Relaxed structures: OsPt4

One point defect at a time was put into OsPt4: Os vacancy; Pt vacancy (next to 12 Pt). The perfect cell has 35 atoms. Its lattice was held, and the atoms relaxed.

OsPt4 (R-3m), relaxed in r2SCAN:
{"group": "R-3m", "cell": {"a": 2.768, "c": 33.924}, "sites": [["Os", "3a", 0, 0, 0], ["Pt", "6c", 0, 0, 0.201], ["Pt", "6c", 0, 0, 0.3973]]}

A neutral Os vacancy in OsPt4 (R-3m), 35-atom cell, relaxed in r2SCAN:
{"group": "R-3", "cell": {"a": 7.325, "c": 33.924}, "sites": [["Os", "18f", 0.0392, 0.2242, 0.6665], ["Pt", "6c", 0, 0, 0.2004], ["Pt", "6c", 0, 0, 0.3986], ["Pt", "18f", 0.0454, 0.2322, 0.0604], ["Pt", "18f", 0.0477, 0.2361, 0.8689], ["Pt", "18f", 0.0484, 0.2401, 0.2692], ["Pt", "18f", 0.0501, 0.2398, 0.4661]]}

A neutral Os vacancy in OsPt4 (R-3m), 35-atom cell, relaxed in PBEsol:
{"group": "R-3", "cell": {"a": 7.29, "c": 33.729}, "sites": [["Os", "18f", 0.0406, 0.2261, 0.6665], ["Pt", "6c", 0, 0, 0.2004], ["Pt", "6c", 0, 0, 0.3986], ["Pt", "18f", 0.0457, 0.2327, 0.0611], ["Pt", "18f", 0.0477, 0.2365, 0.8686], ["Pt", "18f", 0.0482, 0.2399, 0.2691], ["Pt", "18f", 0.0494, 0.2395, 0.4661]]}

A neutral Pt vacancy (next to 12 Pt) in OsPt4 (R-3m), 35-atom cell, relaxed in r2SCAN:
{"group": "R3", "cell": {"a": 7.325, "c": 33.924}, "sites": [["Os", "3a", 0, 0, 0.1425], ["Os", "9b", 0.0488, 0.2381, 0.8098], ["Os", "9b", 0.1443, 0.714, 0.1421], ["Pt", "3a", 0, 0, 0.5402], ["Pt", "3a", 0, 0, 0.7446], ["Pt", "3a", 0, 0, 0.9431], ["Pt", "9b", 0.0473, 0.237, 0.4112], ["Pt", "9b", 0.048, 0.2389, 0.6091], ["Pt", "9b", 0.0486, 0.2375, 0.2072], ["Pt", "9b", 0.0489, 0.2475, 0.0106], ["Pt", "9b", 0.1354, 0.7152, 0.3436], ["Pt", "9b", 0.1434, 0.7151, 0.745], ["Pt", "9b", 0.1439, 0.7155, 0.5401], ["Pt", "9b", 0.1461, 0.7139, 0.9434]]}

A neutral Pt vacancy (next to 12 Pt) in OsPt4 (R-3m), 35-atom cell, relaxed in PBEsol:
{"group": "R3", "cell": {"a": 7.29, "c": 33.729}, "sites": [["Os", "3a", 0, 0, 0.5711], ["Os", "9b", 0.0486, 0.238, 0.2383], ["Os", "9b", 0.1442, 0.7142, 0.5708], ["Pt", "3a", 0, 0, 0.1731], ["Pt", "3a", 0, 0, 0.3716], ["Pt", "3a", 0, 0, 0.969], ["Pt", "9b", 0.0475, 0.237, 0.8396], ["Pt", "9b", 0.0478, 0.2388, 0.0377], ["Pt", "9b", 0.0484, 0.2376, 0.6359], ["Pt", "9b", 0.0494, 0.2466, 0.439], ["Pt", "9b", 0.1366, 0.7157, 0.7721], ["Pt", "9b", 0.1434, 0.715, 0.1734], ["Pt", "9b", 0.1437, 0.7153, 0.9689], ["Pt", "9b", 0.146, 0.7139, 0.372]]}
